Relaxed structures: CaRh2O6

In CaRh2O6, every Ca atom was replaced by Mg or Ba. Each began in the structure of CaRh2O6, and the atoms and the lattice relaxed within its symmetry.

CaRh2O6 (P-31m), spin-polarized, relaxed in rev-vdW-DF2 (VASP):
{"group": "P-31m", "cell": {"a": 5.201, "c": 4.803}, "sites": [["Ca", "1a", 0, 0, 0], ["O", "6k", 0, 0.3728, 0.2808], ["Rh", "2d", "1/3", "2/3", 0.5]]}

CaRh2O6 (P-31m), spin-polarized, relaxed in MS1 (VASP) (doubtful):
{"group": "P-31m", "cell": {"a": 5.181, "c": 5.012}, "sites": [["Ca", "1a", 0, 0, 0], ["O", "6k", 0, 0.3646, 0.2897], ["Rh", "2d", "1/3", "2/3", 0.5]]}

CaRh2O6 (P-31m), spin-polarized, relaxed in LDA (SIESTA) (doubtful):
{"group": "P-31m", "cell": {"a": 5.157, "c": 4.596}, "sites": [["Ca", "1a", 0, 0, 0], ["O", "6k", 0, 0.3754, 0.2735], ["Rh", "2d", "1/3", "2/3", 0.5]]}

MgRh2O6 (P-31m), relaxed in rev-vdW-DF2 (VASP):
{"group": "P-31m", "cell": {"a": 5.054, "c": 4.333}, "sites": [["Mg", "1a", 0, 0, 0], ["O", "6k", 0, 0.3512, 0.2546], ["Rh", "2d", "1/3", "2/3", 0.5]]}

MgRh2O6 (P-31m), relaxed in r2SCAN (our DFT code):
{"group": "P-31m", "cell": {"a": 5.036, "c": 4.342}, "sites": [["Mg", "1a", 0, 0, 0], ["O", "6k", 0, 0.3516, 0.2573], ["Rh", "2d", "1/3", "2/3", 0.5]]}

MgRh2O6 (P-31m), relaxed in MS1 (VASP):
{"group": "P-31m", "cell": {"a": 5.053, "c": 4.363}, "sites": [["Mg", "1a", 0, 0, 0], ["O", "6k", 0, 0.3505, 0.2571], ["Rh", "2d", "1/3", "2/3", 0.5]]}

MgRh2O6 (P-31m), relaxed in HSE06 (our DFT code):
{"group": "P-31m", "cell": {"a": 5.015, "c": 4.332}, "sites": [["Mg", "1a", 0, 0, 0], ["O", "6k", 0, 0.351, 0.2606], ["Rh", "2d", "1/3", "2/3", 0.5]]}

BaRh2O6 (P-31m), relaxed in PBEsol (our DFT code):
{"group": "P-31m", "cell": {"a": 5.226, "c": 5.489}, "sites": [["Ba", "1a", 0, 0, 0], ["O", "6k", 0, 0.3943, 0.3043], ["Rh", "2d", "1/3", "2/3", 0.5]]}

BaRh2O6 (P-31m), relaxed in rev-vdW-DF2 (VASP):
{"group": "P-31m", "cell": {"a": 5.261, "c": 5.496}, "sites": [["Ba", "1a", 0, 0, 0], ["O", "6k", 0, 0.3951, 0.3023], ["Rh", "2d", "1/3", "2/3", 0.5]]}

BaRh2O6 (P-31m), relaxed in MS1 (VASP):
{"group": "P-31m", "cell": {"a": 5.251, "c": 5.617}, "sites": [["Ba", "1a", 0, 0, 0], ["O", "6k", 0, 0.396, 0.3058], ["Rh", "2d", "1/3", "2/3", 0.5]]}

BaRh2O6 (P-31m), relaxed in HSE06 (our DFT code):
{"group": "P-31m", "cell": {"a": 5.194, "c": 5.603}, "sites": [["Ba", "1a", 0, 0, 0], ["O", "6k", 0, 0.396, 0.3089], ["Rh", "2d", "1/3", "2/3", 0.5]]}

BaRh2O6 (P-31m), relaxed in LDA (SIESTA):
{"group": "P-31m", "cell": {"a": 5.203, "c": 5.393}, "sites": [["Ba", "1a", 0, 0, 0], ["O", "6k", 0, 0.3942, 0.301], ["Rh", "2d", "1/3", "2/3", 0.5]]}

BaRh2O6 (P-31m), held on the lattice of CaRh2O6, relaxed in PBEsol (our DFT code):
{"group": "P-31m", "cell": {"a": 5.16, "c": 4.822}, "sites": [["Ba", "1a", 0, 0, 0], ["O", "6k", 0, 0.402, 0.2769], ["Rh", "2d", "1/3", "2/3", 0.5]]}

BaRh2O6 (P-31m), held on the lattice of CaRh2O6, relaxed in rev-vdW-DF2 (VASP):
{"group": "P-31m", "cell": {"a": 5.201, "c": 4.803}, "sites": [["Ba", "1a", 0, 0, 0], ["O", "6k", 0, 0.4027, 0.2744], ["Rh", "2d", "1/3", "2/3", 0.5]]}

BaRh2O6 (P-31m), held on the lattice of CaRh2O6, relaxed in r2SCAN (our DFT code):
{"group": "P-31m", "cell": {"a": 5.154, "c": 4.939}, "sites": [["Ba", "1a", 0, 0, 0], ["O", "6k", 0, 0.4037, 0.2801], ["Rh", "2d", "1/3", "2/3", 0.5]]}

BaRh2O6 (P-31m), held on the lattice of CaRh2O6, relaxed in MS1 (VASP):
{"group": "P-31m", "cell": {"a": 5.181, "c": 5.011}, "sites": [["Ba", "1a", 0, 0, 0], ["O", "6k", 0, 0.4022, 0.2824], ["Rh", "2d", "1/3", "2/3", 0.5]]}

BaRh2O6 (P-31m), held on the lattice of CaRh2O6, relaxed in HSE06 (our DFT code):
{"group": "P-31m", "cell": {"a": 5.127, "c": 4.984}, "sites": [["Ba", "1a", 0, 0, 0], ["O", "6k", 0, 0.402, 0.2854], ["Rh", "2d", "1/3", "2/3", 0.5]]}
